Relaxed structures: SbAsTe3

In SbAsTe3, one As atom in 8 was replaced by Si, P or Pb. All runs used one cell of 40 atoms, in which the atoms and the lattice relaxed.

SbAsTe3 (Pnma), relaxed in r2SCAN+D3(BJ):
{"group": "Pnma", "cell": {"a": 10.239, "b": 4.131, "c": 14.876}, "sites": [["As", "4c", 0.146, 0.25, 0.5486], ["Sb", "4c", 0.0372, 0.25, 0.1329], ["Te", "4c", 0.0055, 0.25, 0.3809], ["Te", "4c", 0.1725, 0.25, 0.967], ["Te", "4c", 0.2054, 0.75, 0.2108]]}

SbAsTe3 (Pnma), relaxed in r2SCAN+rVV10:
{"group": "Pnma", "cell": {"a": 10.237, "b": 4.135, "c": 14.916}, "sites": [["As", "4c", 0.1459, 0.75, 0.5485], ["Sb", "4c", 0.0372, 0.75, 0.133], ["Te", "4c", 0.0059, 0.75, 0.381], ["Te", "4c", 0.1727, 0.75, 0.9673], ["Te", "4c", 0.2056, 0.25, 0.2107]]}

SbAsTe3 (Pnma), relaxed in HSE06+D3(BJ):
{"group": "Pnma", "cell": {"a": 9.832, "b": 4.062, "c": 14.431}, "sites": [["As", "4c", 0.1454, 0.75, 0.5525], ["Sb", "4c", 0.0303, 0.75, 0.1382], ["Te", "4c", 0.0117, 0.75, 0.3778], ["Te", "4c", 0.1717, 0.75, 0.9678], ["Te", "4c", 0.2076, 0.25, 0.2177]]}

Si substituting for As in SbAsTe3 (Pnma), 1 in 8, relaxed in r2SCAN+D3(BJ):
40
Lattice="0 -8.2313 0 10.1713 0 -0.0077 -0.0106 4.1157 14.9366" pbc="T T T"
Te 1.746 -7.202 0.488
Te 1.759 -3.087 0.493
Si 6.641 -7.202 0.7
As 6.571 -3.087 0.763
Te 5.067 -5.207 1.756
Te 5.067 -0.967 1.756
Sb 9.797 -5.152 1.998
Sb 9.797 -1.022 1.998
Te 8.012 -7.202 3.078
Te 8.074 -3.087 3.159
Te 2.967 -3.087 4.3
Te 2.962 1.029 4.312
Sb 4.696 -5.146 5.466
Sb 4.696 -1.028 5.466
Te 10.058 -5.156 5.67
Te 10.058 -1.018 5.67
As 1.46 -3.087 6.698
As 1.458 1.029 6.718
Te 6.809 -3.087 6.984
Te 6.807 1.029 6.977
Te 3.299 -5.138 7.926
Te 3.299 -1.035 7.926
As 8.677 -5.145 8.192
As 8.677 -1.028 8.192
Te 0.062 -3.087 9.239
Te 0.059 1.029 9.246
Sb 5.428 1.029 9.446
Sb 5.433 -3.087 9.457
Te 7.156 -5.149 10.606
Te 7.156 -1.024 10.606
Te 2.122 -1.043 11.775
Te 2.122 3.101 11.775
Sb 0.399 -3.087 12.926
Sb 0.439 1.029 12.924
Te 5.232 -3.087 13.214
Te 5.159 1.029 13.176
As 3.655 -1.042 14.256
As 3.655 3.099 14.256
Te 8.343 -1.078 14.494
Te 8.343 3.135 14.494

Si substituting for As in SbAsTe3 (Pnma), 1 in 8, relaxed in rVV10:
40
Lattice="0 -8.4523 0 10.5081 0 -0.0165 -0.024 4.2261 14.7651" pbc="T T T"
Te 1.802 -7.396 0.559
Te 1.806 -3.17 0.559
Si 6.859 -7.396 0.697
As 6.819 -3.17 0.749
Te 5.303 -5.345 1.781
Te 5.303 -0.995 1.781
Sb 10.145 -5.288 1.968
Sb 10.145 -1.051 1.968
Te 8.32 -7.396 3.073
Te 8.379 -3.17 3.16
Te 3.11 -3.17 4.195
Te 3.104 1.057 4.208
Sb 4.888 -5.285 5.396
Sb 4.888 -1.055 5.396
Te 10.45 -5.293 5.542
Te 10.45 -1.046 5.542
As 1.542 -3.17 6.583
As 1.531 1.057 6.604
Te 7.025 -3.17 6.834
Te 7.03 1.057 6.821
Te 3.423 -5.276 7.907
Te 3.423 -1.063 7.907
As 8.938 -5.281 8.138
As 8.938 -1.058 8.138
Te 0.007 -3.17 9.201
Te 0.002 1.057 9.206
Sb 5.578 1.057 9.336
Sb 5.574 -3.17 9.355
Te 7.351 -5.288 10.538
Te 7.351 -1.051 10.538
Te 2.12 -1.071 11.6
Te 2.12 3.184 11.6
Sb 0.354 -3.17 12.783
Sb 0.359 1.057 12.789
Te 5.301 -3.17 12.996
Te 5.244 1.057 12.953
As 3.712 -1.064 14.061
As 3.712 3.177 14.061
Te 8.637 -1.089 14.225
Te 8.637 3.202 14.225

Si substituting for As in SbAsTe3 (Pnma), 1 in 8, relaxed in r2SCAN+rVV10:
40
Lattice="0 -8.2408 0 10.1699 0 -0.0084 -0.0117 4.1204 14.9752" pbc="T T T"
Te 1.748 -7.211 0.483
Te 1.759 -3.09 0.488
Si 6.636 -7.211 0.705
As 6.569 -3.09 0.765
Te 5.06 -5.211 1.76
Te 5.06 -0.97 1.76
Sb 9.797 -5.158 2.003
Sb 9.797 -1.023 2.003
Te 8.01 -7.211 3.086
Te 8.071 -3.09 3.166
Te 2.963 -3.09 4.313
Te 2.957 1.03 4.324
Sb 4.693 -5.152 5.48
Sb 4.693 -1.029 5.48
Te 10.051 -5.161 5.686
Te 10.051 -1.019 5.686
As 1.458 -3.09 6.716
As 1.456 1.03 6.736
Te 6.809 -3.09 7.006
Te 6.807 1.03 6.999
Te 3.296 -5.145 7.944
Te 3.296 -1.036 7.944
As 8.676 -5.15 8.213
As 8.676 -1.03 8.213
Te 0.065 -3.09 9.262
Te 0.063 1.03 9.268
Sb 5.432 -3.09 9.481
Sb 5.428 1.03 9.471
Te 7.158 -5.155 10.633
Te 7.158 -1.026 10.633
Te 2.125 -1.043 11.806
Te 2.125 3.104 11.806
Sb 0.4 -3.09 12.956
Sb 0.437 1.03 12.956
Te 5.233 -3.09 13.248
Te 5.163 1.03 13.21
As 3.653 -1.043 14.29
As 3.653 3.103 14.29
Te 8.341 -1.079 14.534
Te 8.341 3.139 14.534

Si substituting for As in SbAsTe3 (Pnma), 1 in 8, relaxed in HSE06+D3(BJ):
40
Lattice="0 -8.0934 0 9.7611 0 -0.0062 -0.0084 4.0467 14.4693" pbc="T T T"
Te 1.675 -7.082 0.465
Te 1.676 -3.035 0.464
Si 6.377 -7.082 0.709
As 6.302 -3.035 0.793
Te 4.817 -5.125 1.741
Te 4.817 -0.945 1.741
Sb 9.491 -5.063 2.018
Sb 9.491 -1.007 2.018
Te 7.685 -7.082 3.059
Te 7.732 -3.035 3.162
Te 2.831 -3.035 4.06
Te 2.82 1.012 4.076
Sb 4.578 -5.058 5.222
Sb 4.578 -1.012 5.222
Te 9.585 -5.074 5.447
Te 9.585 -0.996 5.447
As 1.383 -3.035 6.422
As 1.391 1.012 6.443
Te 6.527 -3.035 6.775
Te 6.523 1.012 6.774
Te 3.175 -5.049 7.673
Te 3.175 -1.021 7.673
As 8.328 -5.061 8.009
As 8.328 -1.009 8.009
Te 0.119 -3.035 9
Te 0.12 1.012 9.009
Sb 5.139 -3.035 9.235
Sb 5.126 1.012 9.228
Te 6.889 -5.063 10.376
Te 6.889 -1.007 10.376
Te 2.054 -1.027 11.32
Te 2.054 3.05 11.32
Sb 0.331 1.012 12.445
Sb 0.286 -3.035 12.461
Te 5.016 1.012 12.717
Te 5.072 -3.035 12.767
As 3.496 -1.016 13.749
As 3.496 3.039 13.749
Te 8.05 -1.061 14.044
Te 8.05 3.084 14.044

P substituting for As in SbAsTe3 (Pnma), 1 in 8, relaxed in r2SCAN+D3(BJ):
40
Lattice="0 -8.2465 0 10.1975 0 0.0058 0.0081 4.1233 14.8732" pbc="T T T"
Te 1.755 -7.216 0.473
Te 1.75 -3.092 0.539
As 6.669 -3.092 0.675
P 6.542 -7.216 0.814
Te 5.094 -5.231 1.764
Te 5.094 -0.954 1.764
Sb 9.813 -5.165 1.981
Sb 9.813 -1.02 1.981
Te 8.023 -7.216 3.102
Te 8.108 -3.092 3.135
Te 3.029 -3.092 4.264
Te 2.986 1.031 4.301
Sb 4.727 -5.153 5.451
Sb 4.727 -1.032 5.451
Te 10.122 -5.163 5.658
Te 10.122 -1.021 5.658
As 1.481 -3.092 6.702
As 1.485 1.031 6.696
Te 6.841 -3.092 6.95
Te 6.86 1.031 6.957
Te 3.33 -5.152 7.914
Te 3.33 -1.033 7.914
As 8.709 -5.166 8.161
As 8.709 -1.019 8.161
Te 0.076 -3.092 9.183
Te 0.055 1.031 9.222
Sb 5.457 -3.092 9.422
Sb 5.476 1.031 9.428
Te 7.191 -5.148 10.58
Te 7.191 -1.037 10.58
Te 2.115 -1.009 11.744
Te 2.115 3.07 11.744
Sb 0.439 -3.092 12.845
Sb 0.348 1.031 12.958
Te 5.183 1.031 13.103
Te 5.219 -3.092 13.167
As 3.651 -1.048 14.171
As 3.651 3.11 14.171
Te 8.414 -1.049 14.398
Te 8.414 3.11 14.398

P substituting for As in SbAsTe3 (Pnma), 1 in 8, relaxed in rVV10:
40
Lattice="0 -8.4577 0 10.529 0 0.0015 0.0021 4.2288 14.7427" pbc="T T T"
Te 1.806 -7.4 0.527
Te 1.78 -3.172 0.598
As 6.918 -3.172 0.691
P 6.765 -7.4 0.909
Te 5.307 -5.361 1.81
Te 5.307 -0.983 1.81
Sb 10.178 -5.291 1.958
Sb 10.178 -1.052 1.958
Te 8.327 -7.4 3.126
Te 8.416 -3.172 3.146
Te 3.169 -3.172 4.172
Te 3.118 1.057 4.217
Sb 4.912 -5.285 5.397
Sb 4.912 -1.058 5.397
Te 10.506 -5.298 5.551
Te 10.506 -1.046 5.551
As 1.553 -3.172 6.61
As 1.561 1.057 6.611
Te 7.05 -3.172 6.826
Te 7.075 1.057 6.823
Te 3.446 -5.283 7.912
Te 3.446 -1.06 7.912
As 8.967 -5.298 8.115
As 8.967 -1.046 8.115
Te 0.026 -3.172 9.149
Te 10.526 1.057 9.207
Sb 5.622 1.057 9.344
Sb 5.6 -3.172 9.356
Te 7.387 -5.28 10.533
Te 7.387 -1.063 10.533
Te 2.13 -1.03 11.593
Te 2.13 3.145 11.593
Sb 0.417 -3.172 12.72
Sb 0.278 1.057 12.851
Te 5.287 1.057 12.92
Te 5.321 -3.172 12.969
As 3.737 -1.081 13.986
As 3.737 3.196 13.986
Te 8.698 -1.069 14.201
Te 8.698 3.183 14.201

P substituting for As in SbAsTe3 (Pnma), 1 in 8, relaxed in r2SCAN+rVV10:
40
Lattice="0 -8.2549 0 10.1982 0 0.0067 0.0094 4.1274 14.9112" pbc="T T T"
Te 1.756 -7.223 0.471
Te 1.753 -3.096 0.536
As 6.666 -3.096 0.678
P 6.541 -7.223 0.812
Te 5.089 -5.235 1.767
Te 5.089 -0.956 1.767
Sb 9.812 -5.17 1.988
Sb 9.812 -1.021 1.988
Te 8.021 -7.223 3.11
Te 8.105 -3.096 3.143
Te 3.027 -3.096 4.278
Te 2.985 1.032 4.314
Sb 4.728 -5.159 5.465
Sb 4.728 -1.032 5.465
Te 10.119 -5.168 5.675
Te 10.119 -1.023 5.675
As 1.48 -3.096 6.72
As 1.485 1.032 6.715
Te 6.845 -3.096 6.973
Te 6.862 1.032 6.98
Te 3.33 -5.158 7.931
Te 3.33 -1.033 7.931
As 8.711 -5.17 8.183
As 8.711 -1.021 8.183
Te 0.081 -3.096 9.206
Te 0.06 1.032 9.244
Sb 5.459 -3.096 9.447
Sb 5.477 1.032 9.453
Te 7.195 -5.153 10.606
Te 7.195 -1.038 10.606
Te 2.12 -1.01 11.774
Te 2.12 3.074 11.774
Sb 0.44 -3.096 12.878
Sb 0.352 1.032 12.99
Te 5.189 1.032 13.138
Te 5.224 -3.096 13.203
As 3.652 -1.048 14.208
As 3.652 3.112 14.208
Te 8.414 -1.05 14.439
Te 8.414 3.114 14.439

P substituting for As in SbAsTe3 (Pnma), 1 in 8, relaxed in HSE06+D3(BJ):
40
Lattice="0 -8.1038 0 9.7978 0 0.0077 0.0108 4.0519 14.4379" pbc="T T T"
Te 1.671 -7.091 0.451
Te 1.68 -3.039 0.51
As 6.393 -3.039 0.719
P 6.29 -7.091 0.845
Te 4.839 -5.135 1.75
Te 4.839 -0.943 1.75
Sb 9.493 -5.074 1.998
Sb 9.493 -1.004 1.998
Te 7.685 -7.091 3.102
Te 7.76 -3.039 3.144
Te 2.889 -3.039 4.04
Te 2.851 1.013 4.083
Sb 4.612 -5.064 5.219
Sb 4.612 -1.014 5.219
Te 9.666 -5.075 5.453
Te 9.666 -1.002 5.453
As 1.421 -3.039 6.441
As 1.426 1.013 6.452
Te 6.566 -3.039 6.77
Te 6.58 1.013 6.763
Te 3.212 -5.061 7.67
Te 3.212 -1.017 7.67
As 8.376 -5.074 7.979
As 8.376 -1.004 7.979
Te 0.136 -3.039 8.953
Te 0.118 1.013 9
Sb 5.183 -3.039 9.239
Sb 5.194 1.013 9.221
Te 6.937 -5.062 10.366
Te 6.937 -1.016 10.366
Te 2.055 -0.991 11.304
Te 2.055 3.017 11.304
Sb 0.351 -3.039 12.4
Sb 0.27 1.013 12.508
Te 5.087 -3.039 12.743
Te 5.036 1.013 12.676
As 3.512 -1.029 13.695
As 3.512 3.055 13.695
Te 8.091 -1.044 13.992
Te 8.091 3.07 13.992

Pb substituting for As in SbAsTe3 (Pnma), 1 in 8, relaxed in r2SCAN+D3(BJ):
40
Lattice="0 -8.3043 0 10.3214 0 -0.0557 -0.077 4.1522 14.8791" pbc="T T T"
Te 1.82 -3.114 0.338
Te 1.791 -7.266 0.462
Pb 6.67 -7.266 0.673
As 6.482 -3.114 0.91
Sb 10.06 -5.173 1.904
Te 4.926 -5.051 1.852
Te 4.926 -1.177 1.852
Sb 10.06 -1.055 1.904
Te 8.267 -3.114 3.082
Te 8.483 -7.266 3.201
Te 3.009 1.038 4.302
Te 2.949 -3.114 4.377
Sb 4.713 -5.195 5.464
Sb 4.713 -1.033 5.464
Te 10.261 -5.164 5.645
Te 10.261 -1.064 5.645
As 1.463 -3.114 6.769
As 1.458 1.038 6.763
Te 6.934 -3.114 6.897
Te 6.9 1.038 6.907
Te 3.365 -5.201 7.964
Te 3.365 -1.027 7.964
As 8.752 -5.171 8.128
As 8.752 -1.057 8.128
Te 0.003 1.038 9.199
Te -0.036 -3.114 9.269
Sb 5.516 -3.114 9.367
Sb 5.496 1.038 9.378
Te 7.244 -5.194 10.53
Te 7.244 -1.034 10.53
Te 2.016 -1.058 11.699
Te 2.016 3.134 11.699
Te 5.048 -3.114 12.842
Sb 0.29 1.038 12.792
Sb 0.193 -3.114 12.959
Te 5.142 1.038 13.032
As 3.553 -1.015 13.974
As 3.553 3.091 13.974
Te 8.614 -0.968 14.317
Te 8.614 3.044 14.317

Pb substituting for As in SbAsTe3 (Pnma), 1 in 8, relaxed in rVV10:
40
Lattice="0 -8.5178 0 10.7283 0 -0.0809 -0.1176 4.2589 14.6639" pbc="T T T"
Te 1.888 -3.194 0.437
Te 1.853 -7.453 0.542
Pb 6.976 -7.453 0.609
As 6.781 -3.194 0.878
Sb 10.457 -5.308 1.854
Te 5.219 -5.194 1.86
Te 5.219 -1.194 1.86
Sb 10.457 -1.081 1.854
Te 8.637 -3.194 3.072
Te 8.832 -7.453 3.183
Te 3.158 1.065 4.186
Te 3.084 -3.194 4.27
Sb 4.912 -5.324 5.373
Sb 4.912 -1.064 5.373
Te 0 -5.298 5.564
Te 0 -1.091 5.564
As 1.525 1.065 6.631
As 1.548 -3.194 6.663
Te 7.17 -3.194 6.671
Te 7.131 1.065 6.701
Te 3.504 -5.333 7.935
Te 3.504 -1.055 7.935
As 9.038 -5.309 8.001
As 9.038 -1.08 8.001
Te 10.63 1.065 9.026
Te 10.575 -3.194 9.115
Sb 5.686 -3.194 9.195
Sb 5.68 1.065 9.24
Te 7.47 -5.325 10.411
Te 7.47 -1.064 10.411
Te 2.025 -1.089 11.464
Te 2.025 3.218 11.464
Te 5.099 -3.194 12.604
Sb 0.271 1.065 12.612
Sb 0.164 -3.194 12.758
Te 5.225 1.065 12.793
As 3.605 -1.039 13.782
As 3.605 3.168 13.782
Te 8.921 -0.994 13.991
Te 8.921 3.123 13.991

Pb substituting for As in SbAsTe3 (Pnma), 1 in 8, relaxed in r2SCAN+rVV10:
40
Lattice="0 -8.3149 0 10.3098 0 -0.0537 -0.0738 4.1574 14.9188" pbc="T T T"
Te 1.816 -3.118 0.335
Te 1.792 -7.276 0.459
Pb 6.661 -7.276 0.677
As 6.475 -3.118 0.904
Sb 10.046 -5.179 1.913
Te 4.915 -5.057 1.853
Te 4.915 -1.179 1.853
Sb 10.046 -1.057 1.913
Te 8.254 -3.118 3.091
Te 8.468 -7.276 3.21
Te 3.005 1.039 4.315
Te 2.947 -3.118 4.388
Sb 4.711 -5.201 5.478
Sb 4.711 -1.035 5.478
Te 10.246 -5.171 5.664
Te 10.246 -1.065 5.664
As 1.462 -3.118 6.786
As 1.459 1.039 6.779
Te 6.929 -3.118 6.923
Te 6.899 1.039 6.932
Te 3.361 -5.207 7.979
Te 3.361 -1.029 7.979
As 8.747 -5.179 8.152
As 8.747 -1.058 8.152
Te 0.011 1.039 9.222
Te -0.028 -3.118 9.292
Sb 5.511 -3.118 9.396
Sb 5.492 1.039 9.405
Te 7.24 -5.2 10.559
Te 7.24 -1.036 10.559
Te 2.019 -1.059 11.732
Te 2.019 3.138 11.732
Sb 0.291 1.039 12.825
Te 5.051 -3.118 12.882
Sb 0.197 -3.118 12.992
Te 5.146 1.039 13.073
As 3.554 -1.018 14.017
As 3.554 3.096 14.017
Te 8.604 -0.969 14.361
Te 8.604 3.047 14.361

Pb substituting for As in SbAsTe3 (Pnma), 1 in 8, relaxed in HSE06+D3(BJ):
40
Lattice="0 -8.1497 0 9.9551 0 -0.0751 -0.1047 4.0748 14.4355" pbc="T T T"
Te 1.743 -3.056 0.334
Te 1.735 -7.131 0.448
Pb 6.428 -7.131 0.683
As 6.293 -3.056 0.88
Te 4.709 -4.957 1.82
Te 4.709 -1.156 1.82
Sb 9.775 -5.073 1.885
Sb 9.775 -1.04 1.885
Te 7.967 -3.056 3.059
Te 8.163 -7.131 3.167
Te 2.845 1.019 4.066
Te 2.787 -3.056 4.155
Sb 4.576 -5.095 5.221
Sb 4.576 -1.018 5.221
Te 9.824 -5.072 5.411
Te 9.824 -1.04 5.411
As 1.39 -3.056 6.524
As 1.386 1.019 6.487
Te 6.655 -3.056 6.654
Te 6.622 1.019 6.697
Te 3.225 -5.101 7.716
Te 3.225 -1.011 7.716
As 8.425 -5.084 7.915
As 8.425 -1.029 7.915
Te -0.006 -3.056 9.038
Te 0.037 1.019 8.954
Sb 5.245 -3.056 9.112
Sb 5.238 1.019 9.175
Te 7 -5.091 10.299
Te 7 -1.021 10.299
Te 1.939 -1.04 11.262
Te 1.939 3.077 11.262
Te 4.875 -3.056 12.429
Sb 0.185 1.019 12.357
Sb 0.122 -3.056 12.499
Te 4.996 1.019 12.606
As 3.41 -0.994 13.543
As 3.41 3.031 13.543
Te 8.268 -0.936 13.871
Te 8.268 2.973 13.871
